Relaxed structures: Zn3Ga5

One point defect at a time was put into Zn3Ga5: Zn vacancy; Ga vacancy (next to 6 Ga); Ga vacancy (next to 2 Ga and 4 Zn). The perfect cell has 32 atoms. Its lattice was held, and the atoms relaxed.

Zn3Ga5 (R-3m), relaxed in r2SCAN:
{"group": "R-3m", "cell": {"a": 6.282, "c": 11.78}, "sites": [["Ga", "3a", 0, 0, 0], ["Ga", "3b", 0, 0, 0.5], ["Ga", "9e", 0, 0.5, 0], ["Zn", "9d", 0, 0.5, 0.5]]}

Zn3Ga5 (R-3m), relaxed in PBEsol:
{"group": "R-3m", "cell": {"a": 6.233, "c": 11.796}, "sites": [["Ga", "3a", 0, 0, 0], ["Ga", "3b", 0, 0, 0.5], ["Ga", "9e", 0, 0.5, 0], ["Zn", "9d", 0, 0.5, 0.5]]}

A neutral Zn vacancy in Zn3Ga5 (R-3m), 32-atom cell, relaxed in r2SCAN:
{"group": "C2/m", "cell": {"a": 10.691, "b": 12.564, "c": 8.249, "beta": 104.3}, "sites": [["Ga", "2c", 0, 0, 0.5], ["Ga", "2d", 0, 0.5, 0.5], ["Ga", "4e", 0.25, 0.25, 0], ["Ga", "4g", 0, 0.2306, 0], ["Ga", "4h", 0, 0.238, 0.5], ["Ga", "4i", 0.2454, 0.5, 0.4801], ["Ga", "4i", 0.2492, 0, 0.0172], ["Ga", "8j", 0.1277, 0.3678, 0.2377], ["Ga", "8j", 0.1324, 0.1133, 0.249], ["Zn", "2b", 0, 0.5, 0], ["Zn", "4f", 0.25, 0.25, 0.5], ["Zn", "8j", 0.117, 0.3666, 0.7451], ["Zn", "8j", 0.1189, 0.1159, 0.7651]]}

A neutral Zn vacancy in Zn3Ga5 (R-3m), 32-atom cell, relaxed in PBEsol:
{"group": "C2/m", "cell": {"a": 10.66, "b": 12.466, "c": 8.201, "beta": 103.81}, "sites": [["Ga", "2c", 0, 0, 0.5], ["Ga", "2d", 0, 0.5, 0.5], ["Ga", "4e", 0.25, 0.25, 0], ["Ga", "4g", 0, 0.2344, 0], ["Ga", "4h", 0, 0.243, 0.5], ["Ga", "4i", 0.2437, 0, 0.0116], ["Ga", "4i", 0.2466, 0.5, 0.4846], ["Ga", "8j", 0.1268, 0.3694, 0.2398], ["Ga", "8j", 0.1287, 0.1144, 0.2474], ["Zn", "2b", 0, 0.5, 0], ["Zn", "4f", 0.25, 0.25, 0.5], ["Zn", "8j", 0.1197, 0.3702, 0.7481], ["Zn", "8j", 0.1208, 0.1196, 0.7591]]}

A neutral Ga vacancy (next to 6 Ga) in Zn3Ga5 (R-3m), 32-atom cell, relaxed in r2SCAN:
{"group": "R-3m", "cell": {"a": 12.564, "c": 11.78}, "sites": [["Ga", "3a", 0, 0, 0], ["Ga", "9d", 0, 0.5, 0.5], ["Ga", "9e", 0, 0.5, 0], ["Ga", "18f", 0, 0.2647, 0], ["Ga", "18h", 0.0742, 0.1484, 0.6728], ["Zn", "18g", 0, 0.2291, 0.5], ["Zn", "18h", 0.0903, 0.1806, 0.1575]]}

A neutral Ga vacancy (next to 6 Ga) in Zn3Ga5 (R-3m), 32-atom cell, relaxed in PBEsol:
{"group": "R-3m", "cell": {"a": 12.466, "c": 11.796}, "sites": [["Ga", "3a", 0, 0, 0], ["Ga", "9d", 0, 0.5, 0.5], ["Ga", "9e", 0, 0.5, 0], ["Ga", "18f", 0, 0.2619, 0], ["Ga", "18h", 0.0748, 0.1497, 0.6693], ["Zn", "18g", 0, 0.2333, 0.5], ["Zn", "18h", 0.0886, 0.1772, 0.1598]]}

A neutral Ga vacancy (next to 2 Ga and 4 Zn) in Zn3Ga5 (R-3m), 32-atom cell, relaxed in r2SCAN:
{"group": "C2/m", "cell": {"a": 10.691, "b": 12.564, "c": 8.249, "beta": 104.3}, "sites": [["Ga", "2d", 0, 0.5, 0.5], ["Ga", "4e", 0.25, 0.25, 0], ["Ga", "4g", 0, 0.2537, 0], ["Ga", "4h", 0, 0.2169, 0.5], ["Ga", "4i", 0.2094, 0, 0.5371], ["Ga", "4i", 0.2414, 0.5, 0.9564], ["Ga", "8j", 0.1057, 0.3804, 0.2671], ["Ga", "8j", 0.1195, 0.1174, 0.2614], ["Zn", "2a", 0, 0, 0], ["Zn", "2b", 0, 0.5, 0], ["Zn", "4f", 0.25, 0.25, 0.5], ["Zn", "8j", 0.133, 0.1123, 0.7693], ["Zn", "8j", 0.1361, 0.3545, 0.719]]}

A neutral Ga vacancy (next to 2 Ga and 4 Zn) in Zn3Ga5 (R-3m), 32-atom cell, relaxed in PBEsol:
{"group": "C2/m", "cell": {"a": 10.66, "b": 12.466, "c": 8.201, "beta": 103.81}, "sites": [["Ga", "2d", 0, 0.5, 0.5], ["Ga", "4e", 0.25, 0.25, 0], ["Ga", "4g", 0, 0.2588, 0], ["Ga", "4h", 0, 0.2128, 0.5], ["Ga", "4i", 0.1964, 0, 0.5293], ["Ga", "4i", 0.2377, 0.5, 0.959], ["Ga", "8j", 0.1141, 0.3816, 0.2689], ["Ga", "8j", 0.1234, 0.1214, 0.2537], ["Zn", "2a", 0, 0, 0], ["Zn", "2b", 0, 0.5, 0], ["Zn", "4f", 0.25, 0.25, 0.5], ["Zn", "8j", 0.1287, 0.112, 0.772], ["Zn", "8j", 0.1304, 0.3544, 0.7194]]}
